Relaxed structures: ZnSiO3

The amount of In in ZnSiO3 was varied, by putting it in place of one Si atom in cells of 40 and 20 atoms. In each cell the atoms and the lattice relaxed.

In substituting for Si in ZnSiO3 (Ibam), 12.5% In, spin-polarized, relaxed in PBEsol (VASP):
40
Lattice="-2.9053 -5.521 -4.5828 -5.4118 5.5056 0.2955 -0.3406 5.5353 -9.4969" pbc="T T T"
Zn -3.815 2.917 -12.724
Si -6.62 4.663 -12.624
O -5.44 3.717 -11.999
O -7.21 5.558 -11.39
O -3.641 1.851 -11.105
Si -2.442 0.945 -10.477
Zn -5.175 2.749 -10.325
O -6.656 1.647 -9.653
O -3.014 4.778 -9.573
O -6.66 7.39 -9.588
O -3.061 0.06 -9.243
O -4.971 9.339 -8.657
O -5.022 3.527 -8.56
Zn -1.036 2.811 -8.192
Si -3.71 4.417 -8.157
Si -3.717 -0.865 -8.059
Zn -6.57 2.529 -7.938
O -2.539 -1.828 -7.464
O -2.593 3.561 -7.323
O -4.187 5.699 -7.243
O -4.337 -0.008 -6.805
O -6.13 7.239 -6.29
O -6.201 1.765 -6.194
Si -4.864 6.29 -5.881
Zn -2.236 -2.663 -5.736
Zn -2.194 2.591 -5.683
Si -4.983 0.87 -5.577
O -3.798 1.796 -4.941
O -5.387 5.063 -4.934
O -3.557 -3.663 -4.807
O -5.606 -0.029 -4.358
O -2.062 -1.593 -4.109
O -2.022 3.777 -4.136
Si -6.128 4.784 -3.491
Zn -3.578 2.918 -3.349
O -1.097 0.656 -3.035
O -5.081 3.91 -2.587
O -3.469 2.037 -1.672
In -2.003 0.736 -1.211
Zn -4.93 2.951 -0.892

In substituting for Si in ZnSiO3 (Ibam), 25% In, spin-polarized, relaxed in PBEsol (VASP):
20
Lattice="2.5974 0 -5.027 -5.5609 -4.396 0.3112 -3.1882 4.6169 -4.8318" pbc="T T T"
Zn -1.25 3.125 -8.61
O -1.04 2.329 -6.906
O -3.944 0.207 -6.782
O -6.412 1.22 -6.498
In 0.031 0.731 -6.353
Zn -2.551 3.125 -6.093
Si -4.97 0.992 -5.752
O -4.247 2.42 -5.379
O -1.271 -0.492 -5.348
O -3.785 -3.218 -5.14
O -5.216 0.207 -4.32
O -1.566 -2.578 -3.993
O -7.602 -0.894 -3.928
Si -1.179 -0.983 -3.794
Zn -3.524 -2.432 -3.382
Si -6.191 -0.518 -3.199
O 0.238 -0.663 -3.061
O -2.5 -0.492 -2.97
O -5.3 -1.843 -2.739
Zn -4.798 -2.432 -0.918
